Relaxed structures: Cd2HgS2Se

Biaxial strain was applied to Cd2HgS2Se in the (0001) plane. Positive strain is tensile. Indices refer to the conventional cell of the ordered crystal (P3m1). The atoms and the rest of the lattice relaxed, so that the only stress is the imposed one.

Cd2HgS2Se (P3m1), relaxed in optB86b-vdW (VASP):
{"group": "P3m1", "cell": {"a": 4.234, "c": 10.398}, "sites": [["Cd", "1b", "1/3", "2/3", 0.6554], ["Cd", "1c", "2/3", "1/3", 0.3335], ["Hg", "1a", 0, 0, 0.0117], ["S", "1a", 0, 0, 0.2583], ["S", "1c", "2/3", "1/3", 0.5795], ["Se", "1b", "1/3", "2/3", 0.9116]]}

Cd2HgS2Se (P3m1), relaxed in PBE+D3(BJ) (SIESTA):
{"group": "P3m1", "cell": {"a": 4.229, "c": 10.359}, "sites": [["Cd", "1b", "1/3", "2/3", 0.6547], ["Cd", "1c", "2/3", "1/3", 0.3336], ["Hg", "1a", 0, 0, 0.0115], ["S", "1a", 0, 0, 0.259], ["S", "1c", "2/3", "1/3", 0.5796], ["Se", "1b", "1/3", "2/3", 0.9116]]}

Cd2HgS2Se (P3m1), -0.8% biaxial strain in the (0001) plane, relaxed in PBE (GPAW):
{"group": "P3m1", "cell": {"a": 4.229, "c": 10.536}, "sites": [["Cd", "1b", "1/3", "2/3", 0.6565], ["Cd", "1c", "2/3", "1/3", 0.3348], ["Hg", "1a", 0, 0, 0.0123], ["S", "1a", 0, 0, 0.2574], ["S", "1c", "2/3", "1/3", 0.5785], ["Se", "1b", "1/3", "2/3", 0.9104]]}

Cd2HgS2Se (P3m1), -0.8% biaxial strain in the (0001) plane, relaxed in optB86b-vdW (VASP):
{"group": "P3m1", "cell": {"a": 4.201, "c": 10.478}, "sites": [["Cd", "1b", "1/3", "2/3", 0.6566], ["Cd", "1c", "2/3", "1/3", 0.3345], ["Hg", "1a", 0, 0, 0.0132], ["S", "1a", 0, 0, 0.2571], ["S", "1c", "2/3", "1/3", 0.5783], ["Se", "1b", "1/3", "2/3", 0.9104]]}

Cd2HgS2Se (P3m1), -0.8% biaxial strain in the (0001) plane, relaxed in r2SCAN (VASP):
{"group": "P3m1", "cell": {"a": 4.197, "c": 10.452}, "sites": [["Cd", "1b", "1/3", "2/3", 0.6573], ["Cd", "1c", "2/3", "1/3", 0.3342], ["Hg", "1a", 0, 0, 0.0124], ["S", "1a", 0, 0, 0.2565], ["S", "1c", "2/3", "1/3", 0.5784], ["Se", "1b", "1/3", "2/3", 0.9113]]}

Cd2HgS2Se (P3m1), -0.8% biaxial strain in the (0001) plane, relaxed in PBE+D3(BJ) (SIESTA):
{"group": "P3m1", "cell": {"a": 4.195, "c": 10.444}, "sites": [["Cd", "1b", "1/3", "2/3", 0.656], ["Cd", "1c", "2/3", "1/3", 0.3348], ["Hg", "1a", 0, 0, 0.0129], ["S", "1a", 0, 0, 0.2576], ["S", "1c", "2/3", "1/3", 0.5783], ["Se", "1b", "1/3", "2/3", 0.9104]]}

Cd2HgS2Se (P3m1), +0.8% biaxial strain in the (0001) plane, relaxed in PBE (GPAW):
{"group": "P3m1", "cell": {"a": 4.297, "c": 10.396}, "sites": [["Cd", "1b", "1/3", "2/3", 0.6547], ["Cd", "1c", "2/3", "1/3", 0.333], ["Hg", "1a", 0, 0, 0.0097], ["S", "1a", 0, 0, 0.2594], ["S", "1c", "2/3", "1/3", 0.5806], ["Se", "1b", "1/3", "2/3", 0.9126]]}

Cd2HgS2Se (P3m1), +0.8% biaxial strain in the (0001) plane, relaxed in optB86b-vdW (VASP):
{"group": "P3m1", "cell": {"a": 4.268, "c": 10.317}, "sites": [["Cd", "1b", "1/3", "2/3", 0.6542], ["Cd", "1c", "2/3", "1/3", 0.3324], ["Hg", "1a", 0, 0, 0.0102], ["S", "1a", 0, 0, 0.2596], ["S", "1c", "2/3", "1/3", 0.5808], ["Se", "1b", "1/3", "2/3", 0.9128]]}

Cd2HgS2Se (P3m1), +0.8% biaxial strain in the (0001) plane, relaxed in r2SCAN (VASP):
{"group": "P3m1", "cell": {"a": 4.265, "c": 10.298}, "sites": [["Cd", "1b", "1/3", "2/3", 0.655], ["Cd", "1c", "2/3", "1/3", 0.3321], ["Hg", "1a", 0, 0, 0.0095], ["S", "1a", 0, 0, 0.2589], ["S", "1c", "2/3", "1/3", 0.5808], ["Se", "1b", "1/3", "2/3", 0.9137]]}

Cd2HgS2Se (P3m1), +0.8% biaxial strain in the (0001) plane, relaxed in PBE+D3(BJ) (SIESTA):
{"group": "P3m1", "cell": {"a": 4.263, "c": 10.273}, "sites": [["Cd", "1b", "1/3", "2/3", 0.6534], ["Cd", "1c", "2/3", "1/3", 0.3324], ["Hg", "1a", 0, 0, 0.01], ["S", "1a", 0, 0, 0.2603], ["S", "1c", "2/3", "1/3", 0.5809], ["Se", "1b", "1/3", "2/3", 0.9129]]}

Cd2HgS2Se (P3m1), +1.6% biaxial strain in the (0001) plane, relaxed in PBE (GPAW):
{"group": "P3m1", "cell": {"a": 4.332, "c": 10.328}, "sites": [["Cd", "1b", "1/3", "2/3", 0.6538], ["Cd", "1c", "2/3", "1/3", 0.3322], ["Hg", "1a", 0, 0, 0.0085], ["S", "1a", 0, 0, 0.2603], ["S", "1c", "2/3", "1/3", 0.5816], ["Se", "1b", "1/3", "2/3", 0.9137]]}

Cd2HgS2Se (P3m1), +1.6% biaxial strain in the (0001) plane, relaxed in optB86b-vdW (VASP):
{"group": "P3m1", "cell": {"a": 4.302, "c": 10.239}, "sites": [["Cd", "1b", "1/3", "2/3", 0.6531], ["Cd", "1c", "2/3", "1/3", 0.3314], ["Hg", "1a", 0, 0, 0.0088], ["S", "1a", 0, 0, 0.2608], ["S", "1c", "2/3", "1/3", 0.582], ["Se", "1b", "1/3", "2/3", 0.914]]}

Cd2HgS2Se (P3m1), +1.6% biaxial strain in the (0001) plane, relaxed in r2SCAN (VASP):
{"group": "P3m1", "cell": {"a": 4.299, "c": 10.222}, "sites": [["Cd", "1b", "1/3", "2/3", 0.6539], ["Cd", "1c", "2/3", "1/3", 0.3311], ["Hg", "1a", 0, 0, 0.0081], ["S", "1a", 0, 0, 0.26], ["S", "1c", "2/3", "1/3", 0.582], ["Se", "1b", "1/3", "2/3", 0.9148]]}

Cd2HgS2Se (P3m1), +1.6% biaxial strain in the (0001) plane, relaxed in PBE+D3(BJ) (SIESTA):
{"group": "P3m1", "cell": {"a": 4.297, "c": 10.19}, "sites": [["Cd", "1b", "1/3", "2/3", 0.6523], ["Cd", "1c", "2/3", "1/3", 0.3312], ["Hg", "1a", 0, 0, 0.0085], ["S", "1a", 0, 0, 0.2616], ["S", "1c", "2/3", "1/3", 0.5822], ["Se", "1b", "1/3", "2/3", 0.9143]]}

Cd2HgS2Se (P3m1), +1.6% biaxial strain in the (0001) plane, other dimensions held, relaxed in PBE (GPAW):
{"group": "P3m1", "cell": {"a": 4.332, "c": 10.465}, "sites": [["Cd", "1b", "1/3", "2/3", 0.6548], ["Cd", "1c", "2/3", "1/3", 0.3331], ["Hg", "1a", 0, 0, 0.0094], ["S", "1a", 0, 0, 0.2591], ["S", "1c", "2/3", "1/3", 0.5806], ["Se", "1b", "1/3", "2/3", 0.913]]}

Cd2HgS2Se (P3m1), +1.6% biaxial strain in the (0001) plane, other dimensions held, relaxed in optB86b-vdW (VASP):
{"group": "P3m1", "cell": {"a": 4.302, "c": 10.394}, "sites": [["Cd", "1b", "1/3", "2/3", 0.6545], ["Cd", "1c", "2/3", "1/3", 0.3325], ["Hg", "1a", 0, 0, 0.0099], ["S", "1a", 0, 0, 0.2593], ["S", "1c", "2/3", "1/3", 0.5807], ["Se", "1b", "1/3", "2/3", 0.9132]]}

Cd2HgS2Se (P3m1), +1.6% biaxial strain in the (0001) plane, other dimensions held, relaxed in r2SCAN (VASP):
{"group": "P3m1", "cell": {"a": 4.299, "c": 10.375}, "sites": [["Cd", "1b", "1/3", "2/3", 0.6553], ["Cd", "1c", "2/3", "1/3", 0.3322], ["Hg", "1a", 0, 0, 0.0093], ["S", "1a", 0, 0, 0.2586], ["S", "1c", "2/3", "1/3", 0.5807], ["Se", "1b", "1/3", "2/3", 0.914]]}

Cd2HgS2Se (P3m1), +1.6% biaxial strain in the (0001) plane, other dimensions held, relaxed in PBE+D3(BJ) (SIESTA):
{"group": "P3m1", "cell": {"a": 4.297, "c": 10.359}, "sites": [["Cd", "1b", "1/3", "2/3", 0.654], ["Cd", "1c", "2/3", "1/3", 0.3325], ["Hg", "1a", 0, 0, 0.0095], ["S", "1a", 0, 0, 0.2597], ["S", "1c", "2/3", "1/3", 0.5808], ["Se", "1b", "1/3", "2/3", 0.9134]]}
